Relaxed structures: SiO2

One point defect at a time was put into SiO2: O vacancy; Si vacancy; C interstitial. The perfect cell has 24 atoms. Its lattice was held, and the atoms relaxed.

A neutral C interstitial in SiO2 (P42/mnm), 24-atom cell, relaxed in PBEsol (VASP):
25
Lattice="-4.194 4.194 0 -4.194 -4.194 0 4.194 0 5.3668" pbc="T T T"
O -2.957 -2.887 0.047
O -1.441 -1.178 0.004
O -2.79 1.209 0.04
O -5.443 -1.268 0.053
Si -4.168 0.039 0.064
O -3.614 3.204 0.625
Si -2.132 -2.026 1.385
O -3.41 -0.782 1.381
O -0.736 0.813 1.393
O -5.012 0.88 1.374
Si -1.906 2.006 1.455
C -3.171 3.229 1.766
O -2.934 -2.823 2.744
O -1.307 -1.193 2.714
Si -4.191 0.038 2.679
Si 0.013 0.075 2.847
O -2.834 1.218 2.778
O -1.146 2.871 2.817
O -0.856 -3.255 3.937
O -3.389 -0.709 3.959
Si -2.164 -1.965 4.081
O 0.779 -0.805 4.131
O -0.802 0.87 4.142
Si -2.129 2.131 4.09
Si -0.173 -3.994 5.232
